Cubic KTlO2 from first principles

This crystal was modelled from KAlO2 (Fd-3m) by replacing Al by Tl.

How was it computed?
Structure relaxed by PBEsol in the program GPAW. Relaxed separately: the machine-learned potential PET-OMat-S.

Computing times, on virtual CPUs of a shared server
Method | k-points | One run
PBEsol (GPAW) | 9×9×9 | 4.3 min on 4 CPUs
PET-OMat-S | n/a | under 1 s on 1 CPU
One run is the wall time to compute the 8-atom cell from scratch, at fixed geometry with those k-points, plus any analysis of its bands, orbitals and charges, which differs between methods.

A machine-learned potential finds that this structure, once disturbed, distorts and gains at least 441 meV per atom.

Where are the atoms?
The crystal is cubic, Fd-3m (No. 227, origin choice 1), with a = 9.588 Å. Its sites are O 16c (0.125, 0.125, 0.125); Tl 8a (0, 0, 0); K 8b (0, 0, 1/2).

What does the calculation predict?
Formation energy (eV/atom): PBEsol gives −0.598
Volume per atom (Å³): PBEsol gives 27.55, PET-OMat-S gives 28.88
Bulk modulus (GPa): PET-OMat-S gives 44

It has no band gap in PBEsol.

What is known of its stability?
At 0 K, PET-OMat-S finds it unstable, with imaginary vibration at the zone centre (down to 171i cm⁻¹).